Tetragonal Lu6Pb3O2 from first principles

Lu6Pb3O2 was modelled from La6Sn3O2 (I4/mmm) by replacing Sn by Pb, then replacing La by Lu.

Our DFT code relaxed the cell in r2SCAN, with our DFT code's soft PAW datasets, plane waves to 500 eV, Gaussian smearing of 0.1 eV. A copy was also relaxed with the hybrid HSE06 (our DFT code), PBEsol (VASP) and the machine-learned potential MACE-MPA-0.

Computing times, on virtual CPUs of a shared AMD EPYC server
Method | k-points | One run
r2SCAN (our DFT code) | 6×6×6 | 81 s on 1 CPU
r2SCAN (VASP) | 6×6×6 | not given
PBEsol (VASP) | 6×6×6 | not given
r2SCAN (our DFT code, second run) | 6×6×6 | 60 s on 1 CPU
HSE06 (our DFT code) | 6×6×6 | 48 s on 12 CPUs
MACE-MPA-0 | n/a | under 1 s on 1 CPU
One run is the wall time to compute the 11-atom cell from scratch, at fixed geometry with those k-points, plus any analysis of its bands, orbitals and charges, which differs between methods.

HSE06 tends to make a metal's bands too wide and its moments too large, so a GGA is often nearer to measurement. The density of states is a broadened average over interpolated bands, and can be 20% or more from the value at the Fermi level itself.

data_Lu6Pb3O2
_symmetry_space_group_name_H-M 'I4/mmm'
_symmetry_Int_Tables_number 139
_cell_length_a 4.546
_cell_length_b 4.546
_cell_length_c 24.448
_cell_angle_alpha 90
_cell_angle_beta 90
_cell_angle_gamma 90
loop_
_atom_site_label
_atom_site_fract_x
_atom_site_fract_y
_atom_site_fract_z
O1 0 0 0.402
Pb1 0 0 0
Pb2 0 0 0.1805
Lu1 0 0 0.3077
Lu2 0 0.5 0.0843

Formation energy (eV/atom): r2SCAN gives −1.490, HSE06 gives −1.414, PBEsol gives −1.355, MACE-MPA-0 gives −1.377
Volume per atom (Å³): r2SCAN gives 22.96, HSE06 gives 23.30, PBEsol gives 22.51, MACE-MPA-0 gives 23.70
Bulk modulus (GPa): MACE-MPA-0 gives 58
Density of states within 0.4 eV of E_F (states/eV per atom): r2SCAN gives 0.45, HSE06 gives 0.40, PBEsol gives 0.48
Shear modulus (GPa): MACE-MPA-0 gives 30
Debye temperature from elasticity (K): MACE-MPA-0 gives 192
Highest phonon at Γ (cm⁻¹): HSE06 gives 350, MACE-MPA-0 gives 281

It has no band gap in r2SCAN, and the states at the Fermi level are mainly Lu d. It has none in HSE06 either. LDA in our DFT code disagrees on the bulk modulus, giving 89 GPa.

At 0 K, LDA in our DFT code finds no imaginary vibration at the zone centre.